Relaxed structures: AlP

Superlattices of AlP and GaP were built with (0001) interfaces. Each has n planes of Al and then n of Ga, and n was varied. Each stands free: its atoms and lattice relaxed, so the two kinds of layer share one in-plane lattice. The two pure crystals are given unstrained, in the same structure.

AlGaP2 (P3m1), 1 + 1 superlattice, relaxed in PBE (VASP):
{"group": "P3m1", "cell": {"a": 3.884, "c": 6.389}, "sites": [["Al", "1c", "2/3", "1/3", 0.9995], ["Ga", "1b", "1/3", "2/3", 0.501], ["P", "1b", "1/3", "2/3", 0.8757], ["P", "1c", "2/3", "1/3", 0.3739]]}

AlGaP2 (P3m1), 2 + 2 superlattice, relaxed in PBE (VASP):
{"group": "P3m1", "cell": {"a": 3.884, "c": 12.772}, "sites": [["Al", "1b", "1/3", "2/3", 0.7501], ["Al", "1c", "2/3", "1/3", 0.9997], ["Ga", "1b", "1/3", "2/3", 0.2502], ["Ga", "1c", "2/3", "1/3", 0.5005], ["P", "1b", "1/3", "2/3", 0.4375], ["P", "1b", "1/3", "2/3", 0.9373], ["P", "1c", "2/3", "1/3", 0.1868], ["P", "1c", "2/3", "1/3", 0.6879]]}

AlGaP2 (P3m1), 3 + 3 superlattice, relaxed in PBE (VASP):
{"group": "P3m1", "cell": {"a": 3.883, "c": 19.167}, "sites": [["Al", "1b", "1/3", "2/3", 0.8334], ["Al", "1c", "2/3", "1/3", 0.6668], ["Al", "1c", "2/3", "1/3", 0.9997], ["Ga", "1b", "1/3", "2/3", 0.1668], ["Ga", "1b", "1/3", "2/3", 0.5004], ["Ga", "1c", "2/3", "1/3", 0.3335], ["P", "1b", "1/3", "2/3", 0.2916], ["P", "1b", "1/3", "2/3", 0.6254], ["P", "1b", "1/3", "2/3", 0.9581], ["P", "1c", "2/3", "1/3", 0.1245], ["P", "1c", "2/3", "1/3", 0.4584], ["P", "1c", "2/3", "1/3", 0.7916]]}

AlGaP2 (P3m1), 4 + 4 superlattice, relaxed in PBE (VASP):
{"group": "P3m1", "cell": {"a": 3.884, "c": 25.543}, "sites": [["Al", "1b", "1/3", "2/3", 0.6252], ["Al", "1b", "1/3", "2/3", 0.875], ["Al", "1c", "2/3", "1/3", 0.7501], ["Al", "1c", "2/3", "1/3", 0.9997], ["Ga", "1b", "1/3", "2/3", 0.125], ["Ga", "1b", "1/3", "2/3", 0.3752], ["Ga", "1c", "2/3", "1/3", 0.25], ["Ga", "1c", "2/3", "1/3", 0.5003], ["P", "1b", "1/3", "2/3", 0.2186], ["P", "1b", "1/3", "2/3", 0.4688], ["P", "1b", "1/3", "2/3", 0.7188], ["P", "1b", "1/3", "2/3", 0.9685], ["P", "1c", "2/3", "1/3", 0.0933], ["P", "1c", "2/3", "1/3", 0.3437], ["P", "1c", "2/3", "1/3", 0.5941], ["P", "1c", "2/3", "1/3", 0.8436]]}
